Computed properties of CoCuCr4O8 (F-43m)

CoCuCr4O8 was derived from CuRh2O4 (Fd-3m) by replacing 50% of the Cu by Co in an ordered pattern, then replacing Rh by Cr. The last PBEsol run on this cell left a force of 0.10 eV/Å and a stress of 1.7 GPa, so it isn't at rest in the electronic state that this run found.

The geometry is from PBEsol (Quantum ESPRESSO, 45 Ry cutoff) under symmetry constraints. Single-point runs followed with RPBE (VASP). Values from the machine-learned potential MACE-MPA-0 follow a separate relaxation.

Computing times, on virtual CPUs of a shared server
Method | k-points | One run
PBEsol (Quantum ESPRESSO) | 7×7×7 | 5 min on 8 CPUs
RPBE (VASP) | 7×7×7 | not given
MACE-MPA-0 | n/a | 1 s on 1 CPU
One run is the wall time to compute the 14-atom cell from scratch, at fixed geometry with those k-points, plus any analysis of its bands, orbitals and charges, which differs between methods.

The density of states is a broadened average over interpolated bands, and can be 20% or more from the value at the Fermi level itself. The orbitals' densities at the program's own Fermi level add up to more than the PBEsol density of states. Two such values in three are over 10% too low, and some by half. PBEsol often misses the gap of magnetic compounds like this one. Bulk CoCuCr4O8 was computed with parallel spins. At its relaxed geometry under PBEsol, one antiparallel start ends about 275 meV per magnetic atom lower, so the moment, gap and stability given are not the ground state's.

The crystal is cubic (F-43m). Its primitive cell in extended XYZ format, in Å:
14
Lattice="2.9042 4.1071 -2.9042 2.9042 4.1071 2.9042 5.8084 0 0" pbc="T T T"
O 5.808 5.241 -1.604
O 7.412 2.973 0
O 8.713 5.052 -1.568
O 5.808 5.241 1.604
O 4.205 2.973 0
O 8.713 5.052 1.568
O 10.281 7.27 0
O 7.144 7.27 0
Co 8.713 6.161 0
Cu 5.808 4.107 0
Cr 1.458 1.031 0
Cr 2.904 3.076 -1.446
Cr 2.904 3.076 1.446
Cr 4.35 1.031 0

Property | Method and value
Spin moment per atom (μB) | RPBE gives 1.00
Volume per atom (Å³) | MACE-MPA-0 gives 10.75
Bulk modulus (GPa) | MACE-MPA-0 gives 150
Density of states within 0.4 eV of E_F (states/eV per atom) | RPBE gives 0.38

At 0 K, MACE-MPA-0 finds no imaginary vibration at the zone centre.